Relaxed structures: InAl5N6

One point defect at a time was put into InAl5N6: N vacancy (site 3 of 6); Al-on-In antisite. The perfect cell has 48 atoms. Its lattice was held, and the atoms relaxed.

A neutral N vacancy (site 3 of 6) in InAl5N6 (P3m1), 48-atom cell, spin-polarized, relaxed in PBEsol (VASP):
{"group": "P3m1", "cell": {"a": 6.349, "c": 15.456}, "sites": [["Al", "1a", 0, 0, 0.1736], ["Al", "1a", 0, 0, 0.4941], ["Al", "1b", "1/3", "2/3", 0.0147], ["Al", "1b", "1/3", "2/3", 0.3323], ["Al", "1b", "1/3", "2/3", 0.6552], ["Al", "3d", 0.0019, 0.5009, 0.492], ["Al", "3d", 0.3327, 0.1664, 0.3329], ["Al", "3d", 0.3338, 0.1669, 0.0143], ["Al", "3d", 0.3415, 0.1707, 0.6526], ["Al", "3d", 0.5001, 0.0002, 0.1737], ["In", "1a", 0, 0, 0.8365], ["In", "3d", 0.5015, 0.003, 0.8359], ["N", "1a", 0, 0, 0.2969], ["N", "1a", 0, 0, 0.9785], ["N", "1b", "1/3", "2/3", 0.1383], ["N", "1b", "1/3", "2/3", 0.4551], ["N", "1b", "1/3", "2/3", 0.7755], ["N", "3d", 0.0006, 0.5003, 0.9792], ["N", "3d", 0.0023, 0.5011, 0.6142], ["N", "3d", 0.3296, 0.1648, 0.7714], ["N", "3d", 0.3324, 0.1662, 0.4567], ["N", "3d", 0.3332, 0.1666, 0.1377], ["N", "3d", 0.5003, 0.0005, 0.2971]]}

A neutral Al-on-In antisite in InAl5N6 (P3m1), 48-atom cell, relaxed in PBEsol (VASP):
{"group": "P3m1", "cell": {"a": 6.349, "c": 15.456}, "sites": [["Al", "1b", "1/3", "2/3", 0.1731], ["Al", "1b", "1/3", "2/3", 0.4947], ["Al", "1b", "1/3", "2/3", 0.8298], ["Al", "1c", "2/3", "1/3", 0.0125], ["Al", "1c", "2/3", "1/3", 0.3335], ["Al", "1c", "2/3", "1/3", 0.6552], ["Al", "3d", 0.1664, 0.3327, 0.3337], ["Al", "3d", 0.1683, 0.3365, 0.6577], ["Al", "3d", 0.1688, 0.3377, 0.0092], ["Al", "3d", 0.3322, 0.1661, 0.4957], ["Al", "3d", 0.333, 0.1665, 0.1714], ["In", "3d", 0.333, 0.1665, 0.8355], ["N", "1b", "1/3", "2/3", 0.2962], ["N", "1b", "1/3", "2/3", 0.6176], ["N", "1b", "1/3", "2/3", 0.9613], ["N", "1c", "2/3", "1/3", 0.1353], ["N", "1c", "2/3", "1/3", 0.4577], ["N", "1c", "2/3", "1/3", 0.7754], ["N", "3d", 0.1665, 0.3329, 0.4571], ["N", "3d", 0.168, 0.336, 0.1333], ["N", "3d", 0.1795, 0.3591, 0.7812], ["N", "3d", 0.3312, 0.1656, 0.6195], ["N", "3d", 0.3329, 0.1665, 0.2952], ["N", "3d", 0.334, 0.167, 0.9762]]}
